Monoclinic Sr4NdMn5O15 from first principles

The starting structure is Materials Project mp-1218675.

Method
VASP relaxed the atoms and the lattice in PBE+U, with PBE PAW potentials (O, Mn_pv, Sr_sv, Nd_3), a 520 eV cutoff, Gaussian smearing of 0.05 eV, U = 3.9 eV on Mn d and 5×5×4 k-points along the computed cell's own vectors. r2SCAN was run once at that geometry, with no U, from the same starting spins. The spins are collinear and spin–orbit coupling is left out, so no moment has an orbital part. An atom's moment is the part within a sphere round it, so the atoms' moments needn't add up to the cell's. In a test, such moments on V to Ni lay typically 0.2 to 0.4 μB from measured ordered moments. In a test, a search of spin orders like the one below ended with antiparallel spins for three in four known antiferromagnets, and with parallel ones for seven in eight ferromagnets.

Computing times, on virtual CPUs of a shared server
Method | k-points | Work | Runs | Total CPU time
PBE+U (VASP) | 5×5×4 | 1 cell of 25 atoms, relaxed | 5 | 6.2 h
r2SCAN (VASP) | 5×5×4 | 1 cell of 25 atoms, fixed geometry | 1 | 2.1 h
A total includes any relaxation, mostly from another method's geometry, and further runs for band edges, spin states, other properties or references, whose cells and meshes can differ.

The 4f electrons of Nd are frozen in the core, as in Nd³⁺, so no computed moment includes theirs. By Hund's rules the free ion has 3.27 μB, from spin and orbit together, and a crystal's field can lower that. In a metal, r2SCAN tends to overstate moments. The PBE+U formation energy is against the pure elements, each relaxed by the same method but with no U on Mn. It includes the fitted corrections of Wang et al. (2021) that the Materials Project uses: −0.687 eV for each O and −1.668 eV for each Mn. In a test on known compounds, such values lay typically 0.05 eV per atom from measured enthalpies, and over 0.18 in one case of ten. It doesn't show whether the crystal is stable against other compounds.

Results
Property | Method and value
Net spin moment of the 25-atom cell, without the 4f electrons of Nd | PBE+U gives 16.00 μB, r2SCAN gives 15.99 μB
Formation energy | PBE+U gives −2.571 eV/atom
Volume | PBE+U gives 11.63 Å³ per atom

In PBE+U the state given has parallel spins, and no gap or one of under 0.1 eV. Its spins started with sizes of 5 μB on Mn. The crystal was first relaxed from a start with parallel spins, and two other patterns of signs were then tried at that geometry. The first state is the one given. The nearest other had antiparallel spins that don't cancel, with a net moment of 10.00 μB for this cell, and lay 17 meV per atom of Mn above it. An order that wasn't tried may lie lower. The relaxation kept the symmetry of the atoms and their starting spins. Any distortions of under 0.02 Å were then averaged out.

Structure
The crystal is monoclinic (C2/m). Its 25-atom cell in JSON:
{"lattice_angstrom": [[8.2282, -2.7382, 0.0003], [8.2282, 2.7382, 0.0003], [-1.8342, 0.0, 6.4502]], "species": ["O", "O", "O", "O", "O", "O", "O", "O", "O", "O", "O", "O", "O", "O", "O", "Mn", "Mn", "Mn", "Mn", "Mn", "Sr", "Sr", "Sr", "Sr", "Nd"], "fractional": [[0.7926, 0.3036, 0.2077], [0.6002, 0.113, 0.401], [0.2074, 0.6964, 0.7923], [0.3998, 0.887, 0.599], [0.0, 0.5, 0.0], [0.7982, 0.7982, 0.6911], [0.598, 0.598, 0.8951], [0.2018, 0.2018, 0.3089], [0.4019, 0.4019, 0.1049], [0.0, 0.0, 0.5], [0.6964, 0.2074, 0.7923], [0.5, 0.0, 0.0], [0.113, 0.6002, 0.401], [0.3036, 0.7926, 0.2077], [0.887, 0.3998, 0.599], [0.5, 0.5, 0.0], [0.2996, 0.2996, 0.1984], [0.8994, 0.8994, 0.5992], [0.1006, 0.1006, 0.4008], [0.7004, 0.7004, 0.8016], [0.1002, 0.1002, 0.8997], [0.6994, 0.6994, 0.2995], [0.3006, 0.3006, 0.7005], [0.8998, 0.8998, 0.1003], [0.5, 0.5, 0.5]]}

Spin moments in μB, without the 4f electrons of Nd, in the same order of atoms:
PBE+U: −0.05 −0.07 −0.05 −0.07 −0.04 −0.04 −0.06 −0.04 −0.06 −0.07 −0.05 −0.04 −0.07 −0.05 −0.07 3.26 3.31 3.26 3.26 3.31 0.01 0.01 0.01 0.01 0.03
r2SCAN: 0.02 0.01 0.02 0.01 0.04 0.04 0.02 0.04 0.02 0.00 0.02 0.04 0.01 0.02 0.01 3.00 3.06 3.01 3.01 3.06 0.00 0.00 0.00 0.00 0.02